Relaxed structures: Zr5NbC6

Films of Zr5NbC6 with (010) faces were cut to different thicknesses. Each has the bulk's composition, and bare surfaces. Indices refer to the conventional cell of the ordered crystal (C2/m). On the cubic axes of the simpler crystal in which Zr and Nb aren't told apart, (010) is of the type {110}. The in-plane lattice was held at the bulk's, and all atoms relaxed.

The (010) surface of Zr5NbC6 (C2/m), 4.9 Å film, relaxed in r2SCAN:
12
Lattice="5.7156 0.0007 0 -1.9055 5.3922 0 0 0 16.2746" pbc="T T F"
Zr 0 0 6.597
C 3.777 1.301 6.593
Zr 1.905 2.696 6.597
C 0.033 4.092 6.593
Nb 2.858 0 8.137
C 0.975 1.332 8.137
Zr -0.953 2.696 8.137
C 2.835 4.061 8.137
Zr 0 0 9.678
C 3.777 1.301 9.682
Zr 1.905 2.696 9.678
C 0.033 4.092 9.682

The (010) surface of Zr5NbC6 (C2/m), 4.9 Å film, relaxed in PBEsol:
12
Lattice="5.6675 0 0 -1.8901 5.3457 0 0 0 16.2746" pbc="T T F"
Zr 0 0 6.606
C 3.745 1.289 6.598
Zr 1.889 2.673 6.606
C 0.033 4.056 6.598
Nb 2.834 0 8.137
C 0.968 1.32 8.137
Zr -0.945 2.673 8.137
C 2.81 4.026 8.137
Zr 0 0 9.668
C 3.745 1.289 9.677
Zr 1.889 2.673 9.668
C 0.033 4.056 9.677

The (010) surface of Zr5NbC6 (C2/m), 9.8 Å film, relaxed in r2SCAN:
24
Lattice="5.7156 0.0007 0 -1.9055 5.3922 0 0 0 21.1815" pbc="T T F"
Zr 0 0 6.595
C 3.774 1.297 6.618
Zr 1.905 2.696 6.597
C 0.036 4.095 6.618
Nb 2.858 0 7.98
C 0.975 1.332 8.014
C 2.835 4.061 8.014
Zr -0.953 2.696 8.072
Zr 0 0 9.815
C 3.806 1.347 9.804
Zr 1.905 2.696 9.828
C 0.005 4.046 9.804
Zr 2.858 0 11.353
C 0.957 1.35 11.378
Zr -0.953 2.696 11.367
C 2.853 4.043 11.378
Zr 0 0 13.11
C 3.787 1.365 13.168
Nb 1.905 2.696 13.202
C 0.023 4.028 13.168
Zr 2.858 0 14.585
C 0.989 1.399 14.564
Zr -0.953 2.696 14.587
C 2.822 3.994 14.564

The (010) surface of Zr5NbC6 (C2/m), 9.8 Å film, relaxed in PBEsol:
24
Lattice="5.6675 0 0 -1.8901 5.3457 0 0 0 21.1815" pbc="T T F"
Zr 0 0 6.627
C 3.743 1.286 6.637
Zr 1.889 2.673 6.629
C 0.035 4.06 6.637
Nb 2.834 0 8.047
C 0.968 1.32 8.056
Zr -0.945 2.673 8.104
C 2.81 4.026 8.056
Zr 0 0 9.81
C 3.77 1.328 9.788
Zr 1.889 2.673 9.817
C 0.007 4.018 9.788
Zr 2.834 0 11.365
C 0.953 1.345 11.394
Zr -0.945 2.673 11.372
C 2.825 4.001 11.394
Zr 0 0 13.078
C 3.755 1.353 13.125
Nb 1.889 2.673 13.135
C 0.022 3.993 13.125
C 0.98 1.387 14.544
C 2.798 3.959 14.544
Zr 2.834 0 14.553
Zr -0.945 2.673 14.554

The (010) surface of Zr5NbC6 (C2/m), 14.7 Å film, relaxed in r2SCAN:
36
Lattice="5.7156 0.0007 0 -1.9055 5.3922 0 0 0 26.0885" pbc="T T F"
Zr 0 0 6.574
C 3.776 1.294 6.581
Zr 1.905 2.696 6.571
C 0.034 4.099 6.581
Nb 2.858 0 7.984
C 0.976 1.333 8.005
C 2.834 4.06 8.005
Zr -0.953 2.696 8.065
Zr 0 0 9.786
C 3.804 1.34 9.75
Zr 1.905 2.696 9.78
C 0.007 4.053 9.75
Zr 2.858 0 11.382
C 0.969 1.368 11.412
Zr -0.953 2.696 11.391
C 2.841 4.025 11.412
Zr 0 0 13.044
C 3.773 1.378 13.044
Nb 1.905 2.696 13.044
C 0.037 4.015 13.044
Zr 2.858 0 14.707
C 0.969 1.368 14.677
Zr -0.953 2.696 14.698
C 2.841 4.025 14.677
Zr 0 0 16.303
C 3.804 1.34 16.338
Zr 1.905 2.696 16.308
C 0.007 4.053 16.338
Zr -0.953 2.696 18.024
Nb 2.858 0 18.104
C 0.976 1.333 18.083
C 2.834 4.06 18.083
Zr 0 0 19.515
C 3.776 1.294 19.507
Zr 1.905 2.696 19.517
C 0.034 4.099 19.507

The (010) surface of Zr5NbC6 (C2/m), 14.7 Å film, relaxed in PBEsol:
36
Lattice="5.6675 0 0 -1.8901 5.3457 0 0 0 26.0885" pbc="T T F"
Zr 0 0 6.629
C 3.744 1.282 6.623
Zr 1.889 2.673 6.625
C 0.034 4.063 6.623
Nb 2.834 0 8.061
C 0.968 1.321 8.064
Zr -0.945 2.673 8.111
C 2.81 4.024 8.064
Zr 0 0 9.809
C 3.768 1.324 9.77
Zr 1.889 2.673 9.802
C 0.009 4.022 9.77
Zr 2.834 0 11.401
C 0.961 1.357 11.43
Zr -0.945 2.673 11.405
C 2.817 3.988 11.43
Zr 0 0 13.044
C 3.744 1.364 13.044
Nb 1.889 2.673 13.044
C 0.033 3.982 13.044
Zr 2.834 0 14.687
C 0.961 1.357 14.659
Zr -0.945 2.673 14.683
C 2.817 3.988 14.659
Zr 0 0 16.28
C 3.768 1.324 16.319
Zr 1.889 2.673 16.287
C 0.009 4.022 16.319
Nb 2.834 0 18.027
C 0.968 1.321 18.025
Zr -0.945 2.673 17.977
C 2.81 4.024 18.025
Zr 0 0 19.46
C 3.744 1.282 19.465
Zr 1.889 2.673 19.463
C 0.034 4.063 19.465
